Relaxed structures: Cs4HClBr2

In Cs4HClBr2, every Cs atom was replaced by Na, K, Rb or Tl. Each began in the structure of Cs4HClBr2, and the atoms and the lattice relaxed within its symmetry.

Cs4HClBr2 (P2/m), relaxed in LDA (GPAW):
{"group": "P2/m", "cell": {"a": 8.282, "b": 4.782, "c": 8.313, "beta": 109.3}, "sites": [["Br", "1f", 0, 0.5, 0.5], ["Br", "1g", 0.5, 0, 0.5], ["Cl", "1e", 0.5, 0.5, 0], ["Cs", "2m", 0.2464, 0, 0.7704], ["Cs", "2n", 0.2337, 0.5, 0.2256], ["H", "1a", 0, 0, 0]]}

Cs4HClBr2 (P2/m), relaxed in r2SCAN-L (VASP):
{"group": "P2/m", "cell": {"a": 8.552, "b": 4.941, "c": 8.577, "beta": 109.34}, "sites": [["Br", "1f", 0, 0.5, 0.5], ["Br", "1g", 0.5, 0, 0.5], ["Cl", "1e", 0.5, 0.5, 0], ["Cs", "2m", 0.2472, 0, 0.7695], ["Cs", "2n", 0.2348, 0.5, 0.2266], ["H", "1a", 0, 0, 0]]}

Cs4HClBr2 (P2/m), relaxed in vdW-DF-C09 (SIESTA):
{"group": "P2/m", "cell": {"a": 8.423, "b": 4.86, "c": 8.487, "beta": 109.21}, "sites": [["Br", "1f", 0, 0.5, 0.5], ["Br", "1g", 0.5, 0, 0.5], ["Cl", "1e", 0.5, 0.5, 0], ["Cs", "2m", 0.2469, 0, 0.7696], ["Cs", "2n", 0.2341, 0.5, 0.226], ["H", "1a", 0, 0, 0]]}

Na4HClBr2 (P2/m), relaxed in r2SCAN (VASP):
{"group": "P2/m", "cell": {"a": 6.921, "b": 3.991, "c": 6.934, "beta": 109.42}, "sites": [["Br", "1e", 0.5, 0.5, 0], ["Br", "1g", 0.5, 0, 0.5], ["Cl", "1f", 0, 0.5, 0.5], ["H", "1a", 0, 0, 0], ["Na", "2m", 0.2299, 0, 0.7525], ["Na", "2n", 0.2236, 0.5, 0.2321]]}

K4HClBr2 (P2/m), relaxed in r2SCAN-L (VASP):
{"group": "P2/m", "cell": {"a": 7.706, "b": 4.451, "c": 7.74, "beta": 109.31}, "sites": [["Br", "1f", 0, 0.5, 0.5], ["Br", "1g", 0.5, 0, 0.5], ["Cl", "1e", 0.5, 0.5, 0], ["H", "1a", 0, 0, 0], ["K", "2m", 0.2474, 0, 0.7693], ["K", "2n", 0.2348, 0.5, 0.2267]]}

Rb4HClBr2 (P2/m), relaxed in r2SCAN-L (VASP):
{"group": "P2/m", "cell": {"a": 8.077, "b": 4.664, "c": 8.111, "beta": 109.3}, "sites": [["Br", "1f", 0, 0.5, 0.5], ["Br", "1g", 0.5, 0, 0.5], ["Cl", "1e", 0.5, 0.5, 0], ["H", "1a", 0, 0, 0], ["Rb", "2m", 0.2476, 0, 0.769], ["Rb", "2n", 0.2352, 0.5, 0.2271]]}

Tl4HClBr2 (P2/m), unstable to distortion according to a learned potential, relaxed in LDA (GPAW):
{"group": "P2/m", "cell": {"a": 7.15, "b": 4.523, "c": 7.455, "beta": 113.51}, "sites": [["Br", "1e", 0.5, 0.5, 0], ["Br", "1g", 0.5, 0, 0.5], ["Cl", "1f", 0, 0.5, 0.5], ["H", "1a", 0, 0, 0], ["Tl", "2m", 0.1866, 0, 0.7867], ["Tl", "2n", 0.2248, 0.5, 0.2331]]}

Tl4HClBr2 (P2/m), unstable to distortion according to a learned potential, relaxed in r2SCAN (VASP):
{"group": "P2/m", "cell": {"a": 7.647, "b": 4.643, "c": 7.69, "beta": 111.72}, "sites": [["Br", "1e", 0.5, 0.5, 0], ["Br", "1g", 0.5, 0, 0.5], ["Cl", "1f", 0, 0.5, 0.5], ["H", "1a", 0, 0, 0], ["Tl", "2m", 0.1954, 0, 0.7861], ["Tl", "2n", 0.2313, 0.5, 0.2396]]}

Tl4HClBr2 (P2/m), unstable to distortion according to a learned potential, relaxed in r2SCAN-L (VASP):
{"group": "P2/m", "cell": {"a": 7.689, "b": 4.638, "c": 7.693, "beta": 111.43}, "sites": [["Br", "1f", 0, 0.5, 0.5], ["Br", "1g", 0.5, 0, 0.5], ["Cl", "1e", 0.5, 0.5, 0], ["H", "1a", 0, 0, 0], ["Tl", "2m", 0.2162, 0, 0.8022], ["Tl", "2n", 0.2387, 0.5, 0.2301]]}

Tl4HClBr2 (P2/m), unstable to distortion according to a learned potential, relaxed in vdW-DF-C09 (SIESTA):
{"group": "P2/m", "cell": {"a": 7.535, "b": 4.603, "c": 7.588, "beta": 111.69}, "sites": [["Br", "1e", 0.5, 0.5, 0], ["Br", "1g", 0.5, 0, 0.5], ["Cl", "1f", 0, 0.5, 0.5], ["H", "1a", 0, 0, 0], ["Tl", "2m", 0.2044, 0, 0.7774], ["Tl", "2n", 0.2248, 0.5, 0.2332]]}

Tl4HClBr2 (P2/m), held on the lattice of Cs4HClBr2, relaxed in PBEsol (VASP):
{"group": "P2/m", "cell": {"a": 8.482, "b": 4.9, "c": 8.523, "beta": 109.29}, "sites": [["Br", "1f", 0, 0.5, 0.5], ["Br", "1g", 0.5, 0, 0.5], ["Cl", "1e", 0.5, 0.5, 0], ["H", "1a", 0, 0, 0], ["Tl", "2m", 0.1465, 0, 0.7877], ["Tl", "2n", 0.3291, 0.5, 0.2555]]}

Tl4HClBr2 (P2/m), held on the lattice of Cs4HClBr2, relaxed in r2SCAN (VASP):
{"group": "P2/m", "cell": {"a": 8.63, "b": 4.984, "c": 8.655, "beta": 109.34}, "sites": [["Br", "1f", 0, 0.5, 0.5], ["Br", "1g", 0.5, 0, 0.5], ["Cl", "1e", 0.5, 0.5, 0], ["H", "1a", 0, 0, 0], ["Tl", "2m", 0.1508, 0, 0.7913], ["Tl", "2n", 0.3267, 0.5, 0.2552]]}

Tl4HClBr2 (P2/m), held on the lattice of Cs4HClBr2, relaxed in r2SCAN-L (VASP):
{"group": "P2/m", "cell": {"a": 8.55, "b": 4.942, "c": 8.577, "beta": 109.32}, "sites": [["Br", "1f", 0, 0.5, 0.5], ["Br", "1g", 0.5, 0, 0.5], ["Cl", "1e", 0.5, 0.5, 0], ["H", "1a", 0, 0, 0], ["Tl", "2m", 0.1692, 0, 0.7967], ["Tl", "2n", 0.3094, 0.5, 0.2555]]}
